Sn2Ge2Si9C (Cm)

This crystal was derived from Ge4Si9C (Cm; itself made from Si by substitution) by replacing 50% of the Ge by Sn in an ordered pattern.

r2SCAN: meta-GGA DFT, gave the structure
PET-OMat-S: machine-learned potential, relaxed for itself

Computing times, on virtual CPUs of a shared Intel Xeon server
Method | k-points | One run
r2SCAN | 8×8×4 | 3.6 min on 2 CPUs
r2SCAN+rVV10+SOC | 8×8×4 | 4.8 min on 4 CPUs
HSE06 | 8×8×4 | 2 min on 12 CPUs
HISS | 8×8×4 | 2.2 min on 12 CPUs
PET-OMat-S | n/a | under 1 s on 1 CPU
One run is the wall time to compute the 14-atom cell from scratch, at fixed geometry with those k-points, plus any analysis of its bands, orbitals and charges, which differs between methods.

The formation energy's elemental references include diamond-cubic C.

Property | r2SCAN | PET-OMat-S
Formation energy (eV/atom) | 0.188 | 0.187
Volume per atom (Å³) | 20.36 | 20.69
Bulk modulus (GPa) | 85 | 76
Shear modulus (GPa) | 58 | 47
Debye temperature from elasticity (K) | 475 | 426

It has no band gap in r2SCAN. It has none in HISS either.

At 0 K, PBEsol in a DFT program finds no imaginary vibration at the zone centre. In r2SCAN it is unstable against its elements.

The crystal is monoclinic, Cm (No. 8), with a = 16.732 Å, b = 3.845 Å, c = 9.530 Å, β = 111.6°. Its sites are C 2a (0.2827, 0, 0.352); Si 2a (0.0071, 0, 0.752), 2a (0.9891, 0, 0.498), 2a (0.4407, 0, 0.063), 2a (0.8388, 0, 0.339), 2a (0.2715, 0, 0.546), 2a (0.7049, 0, 0.597), 2a (0.1644, 0, 0.210), 2a (0.5577, 0, 0.452), 2a (0.5853, 0, 0.227); Sn 2a (0.4155, 0, 0.779), 2a (0.7273, 0, 0.880); Ge 2a (0.8707, 0, 0.111), 2a (0.1443, 0, 0.945).